Relaxed structures: InGa2P3

One point defect at a time was put into InGa2P3: P vacancy (next to 1 Ga and 3 In); Ga-on-P antisite (next to 4 Ga); In vacancy. The perfect cell has 36 atoms. Its lattice was held, and the atoms relaxed.

A neutral P vacancy (next to 1 Ga and 3 In) in InGa2P3 (P63mc), 36-atom cell, spin-polarized, relaxed in r2SCAN:
{"group": "P31m", "cell": {"a": 6.835, "c": 19.612}, "sites": [["Ga", "1a", 0, 0, 0.1679], ["Ga", "1a", 0, 0, 0.506], ["Ga", "2b", "1/3", "2/3", 0.1646], ["Ga", "2b", "1/3", "2/3", 0.5008], ["Ga", "3c", 0, 0.6653, 0.6632], ["Ga", "3c", 0, 0.6665, 0.0046], ["In", "1a", 0, 0, 0.8346], ["In", "2b", "1/3", "2/3", 0.835], ["In", "3c", 0, 0.715, 0.3314], ["P", "1a", 0, 0, 0.6262], ["P", "1a", 0, 0, 0.9653], ["P", "2b", "1/3", "2/3", 0.286], ["P", "2b", "1/3", "2/3", 0.623], ["P", "2b", "1/3", "2/3", 0.9654], ["P", "3c", 0, 0.666, 0.1262], ["P", "3c", 0, 0.666, 0.7837], ["P", "3c", 0, 0.6713, 0.4631]]}

A neutral P vacancy (next to 1 Ga and 3 In) in InGa2P3 (P63mc), 36-atom cell, spin-polarized, relaxed in PBEsol:
{"group": "P31m", "cell": {"a": 6.812, "c": 19.535}, "sites": [["Ga", "1a", 0, 0, 0.1671], ["Ga", "1a", 0, 0, 0.5054], ["Ga", "2b", "1/3", "2/3", 0.1671], ["Ga", "2b", "1/3", "2/3", 0.4989], ["Ga", "3c", 0, 0.6646, 0.6625], ["Ga", "3c", 0, 0.6676, 0.0054], ["In", "1a", 0, 0, 0.8342], ["In", "2b", "1/3", "2/3", 0.8356], ["In", "3c", 0, 0.7195, 0.3296], ["P", "1a", 0, 0, 0.6261], ["P", "1a", 0, 0, 0.9653], ["P", "2b", "1/3", "2/3", 0.2876], ["P", "2b", "1/3", "2/3", 0.6219], ["P", "2b", "1/3", "2/3", 0.9665], ["P", "3c", 0, 0.6652, 0.7838], ["P", "3c", 0, 0.6658, 0.1278], ["P", "3c", 0, 0.6724, 0.4618]]}

A neutral Ga-on-P antisite (next to 4 Ga) in InGa2P3 (P63mc), 36-atom cell, spin-polarized, relaxed in r2SCAN:
{"group": "P31m", "cell": {"a": 6.835, "c": 19.612}, "sites": [["Ga", "1a", 0, 0, 0.1217], ["Ga", "1a", 0, 0, 0.6647], ["Ga", "1a", 0, 0, 0.9997], ["Ga", "2b", "1/3", "2/3", 0.0023], ["Ga", "2b", "1/3", "2/3", 0.6626], ["Ga", "3c", 0, 0.3317, 0.5046], ["Ga", "3c", 0, 0.3409, 0.166], ["In", "1a", 0, 0, 0.334], ["In", "2b", "1/3", "2/3", 0.3379], ["In", "3c", 0, 0.3364, 0.8332], ["P", "1a", 0, 0, 0.4643], ["P", "1a", 0, 0, 0.7844], ["P", "2b", "1/3", "2/3", 0.1245], ["P", "2b", "1/3", "2/3", 0.4669], ["P", "2b", "1/3", "2/3", 0.7819], ["P", "3c", 0, 0.3321, 0.6249], ["P", "3c", 0, 0.3363, 0.9624], ["P", "3c", 0, 0.3376, 0.2853]]}

A neutral Ga-on-P antisite (next to 4 Ga) in InGa2P3 (P63mc), 36-atom cell, spin-polarized, relaxed in PBEsol:
{"group": "P31m", "cell": {"a": 6.812, "c": 19.535}, "sites": [["Ga", "1a", 0, 0, 0.1217], ["Ga", "1a", 0, 0, 0.6648], ["Ga", "1a", 0, 0, 0.9995], ["Ga", "2b", "1/3", "2/3", 0.0023], ["Ga", "2b", "1/3", "2/3", 0.6624], ["Ga", "3c", 0, 0.3314, 0.5044], ["Ga", "3c", 0, 0.3405, 0.1657], ["In", "1a", 0, 0, 0.3339], ["In", "2b", "1/3", "2/3", 0.3381], ["In", "3c", 0, 0.3367, 0.8334], ["P", "1a", 0, 0, 0.4641], ["P", "1a", 0, 0, 0.7848], ["P", "2b", "1/3", "2/3", 0.1245], ["P", "2b", "1/3", "2/3", 0.4671], ["P", "2b", "1/3", "2/3", 0.782], ["P", "3c", 0, 0.3319, 0.625], ["P", "3c", 0, 0.3361, 0.9625], ["P", "3c", 0, 0.3378, 0.2853]]}

A neutral In vacancy in InGa2P3 (P63mc), 36-atom cell, spin-polarized, relaxed in r2SCAN:
{"group": "P31m", "cell": {"a": 6.835, "c": 19.612}, "sites": [["Ga", "1a", 0, 0, 0.0038], ["Ga", "1a", 0, 0, 0.662], ["Ga", "2b", "1/3", "2/3", 0.0072], ["Ga", "2b", "1/3", "2/3", 0.6616], ["Ga", "3c", 0, 0.3275, 0.1688], ["Ga", "3c", 0, 0.339, 0.4996], ["In", "2b", "1/3", "2/3", 0.3264], ["In", "3c", 0, 0.3342, 0.8355], ["P", "1a", 0, 0, 0.1235], ["P", "1a", 0, 0, 0.4689], ["P", "1a", 0, 0, 0.7832], ["P", "2b", "1/3", "2/3", 0.1288], ["P", "2b", "1/3", "2/3", 0.4598], ["P", "2b", "1/3", "2/3", 0.7826], ["P", "3c", 0, 0.2807, 0.2882], ["P", "3c", 0, 0.3333, 0.6225], ["P", "3c", 0, 0.3349, 0.9657]]}

A neutral In vacancy in InGa2P3 (P63mc), 36-atom cell, spin-polarized, relaxed in PBEsol (doubtful):
{"group": "P31m", "cell": {"a": 6.812, "c": 19.535}, "sites": [["Ga", "1a", 0, 0, 0.0036], ["Ga", "1a", 0, 0, 0.6616], ["Ga", "2b", "1/3", "2/3", 0.0083], ["Ga", "2b", "1/3", "2/3", 0.6598], ["Ga", "3c", 0, 0.3261, 0.4973], ["Ga", "3c", 0, 0.3262, 0.1706], ["In", "2b", "1/3", "2/3", 0.3285], ["In", "3c", 0, 0.335, 0.8355], ["P", "1a", 0, 0, 0.1242], ["P", "1a", 0, 0, 0.4544], ["P", "1a", 0, 0, 0.7838], ["P", "2b", "1/3", "2/3", 0.131], ["P", "2b", "1/3", "2/3", 0.4612], ["P", "2b", "1/3", "2/3", 0.782], ["P", "3c", 0, 0.2681, 0.2907], ["P", "3c", 0, 0.3317, 0.6215], ["P", "3c", 0, 0.3355, 0.9665]]}
